YMn6NiO12 (C2/m)

The starting structure is that of LaMn7O12 (C2/m), with the Mn on one of its sites replaced by Ni, and La replaced by Y.

Method
VASP relaxed the atoms and the lattice in PBE+U, with PBE PAW potentials (O, Mn_pv, Ni_pv, Y_sv), a 520 eV cutoff, Gaussian smearing of 0.05 eV, U = 3.9 eV on Mn d, U = 6.2 eV on Ni d and 4×4×4 k-points along the computed cell's own vectors. r2SCAN was run once at that geometry, with no U, from the same starting spins. The spins are collinear and spin–orbit coupling is left out, so no moment has an orbital part. An atom's moment is the part within a sphere round it, so the atoms' moments needn't add up to the cell's. In a test, such moments on V to Ni lay typically 0.2 to 0.4 μB from measured ordered moments. In a test, a search of spin orders like the one below ended with antiparallel spins for three in four known antiferromagnets, and with parallel ones for seven in eight ferromagnets.

Computing times, on virtual CPUs of a shared server
Method | k-points | Work | Runs | Total CPU time
PBE+U (VASP) | 4×4×4 | 1 cell of 20 atoms, relaxed | 18 | 14 h
r2SCAN (VASP) | 4×4×4 | 1 cell of 20 atoms, fixed geometry | 1 | 50 min
A total includes any relaxation, mostly from another method's geometry, and further runs for band edges, spin states, other properties or references, whose cells and meshes can differ.

In a metal, r2SCAN tends to overstate moments. The PBE+U formation energy is against the pure elements, each relaxed by the same method but with no U on Mn or Ni. It includes the fitted corrections of Wang et al. (2021) that the Materials Project uses: −0.687 eV for each O, −1.668 eV for each Mn and −2.541 eV for each Ni. In a test on known compounds, such values lay typically 0.05 eV per atom from measured enthalpies, and over 0.18 in one case of ten. It doesn't show whether the crystal is stable against other compounds.

Structure
The crystal is monoclinic, C2/m (No. 12), with a = 10.555 Å, b = 7.525 Å, c = 7.329 Å, β = 133.8°. These and the sites are of the conventional cell, and the computed one has 20 atoms.

Element | Site | Position | Spin moment in PBE+U (μB) | Spin moment in r2SCAN (μB)
O | 4i | 0.3060, 0, 0.1276 | −0.08 | 0.00
O | 4i | 0.3106, 0, 0.4915 | −0.09 | 0.00
O | 8j | 0.1733, 0.2932, 0.1735 | −0.04 | 0.05
O | 8j | 0.0081, 0.1728, 0.3122 | −0.05 | 0.01
Mn | 2c | 0, 0, 1/2 | 3.98 | 3.86
Mn | 2d | 0, 1/2, 1/2 | 4.05 | 3.93
Mn | 4e | 1/4, 1/4, 0 | 3.89 | 3.71
Mn | 4f | 1/4, 1/4, 1/2 | 3.68 | 3.50
Ni | 2b | 0, 1/2, 0 | 1.79 | 1.68
Y | 2a | 0, 0, 0 | 0.04 | 0.03

Results
Property | Method and value
Net spin moment of the 20-atom cell | PBE+U gives 25.00 μB, r2SCAN gives 24.99 μB
Formation energy | PBE+U gives −2.124 eV/atom
Volume | PBE+U gives 10.50 Å³ per atom

In PBE+U the state given has parallel spins, and no gap or one of under 0.1 eV. Its spins started with sizes of 5 μB on Mn and 3 μB on Ni. The crystal was first relaxed from a start with parallel spins, and two other patterns of signs were then tried at that geometry. The first state is the one given. The nearest other had antiparallel spins that don't cancel, with a net moment of 5.00 μB for this cell, and lay 46 meV per atom of Mn or Ni above it. An order that wasn't tried may lie lower. The relaxation kept the symmetry of the atoms and their starting spins. Any distortions of under 0.02 Å were then averaged out.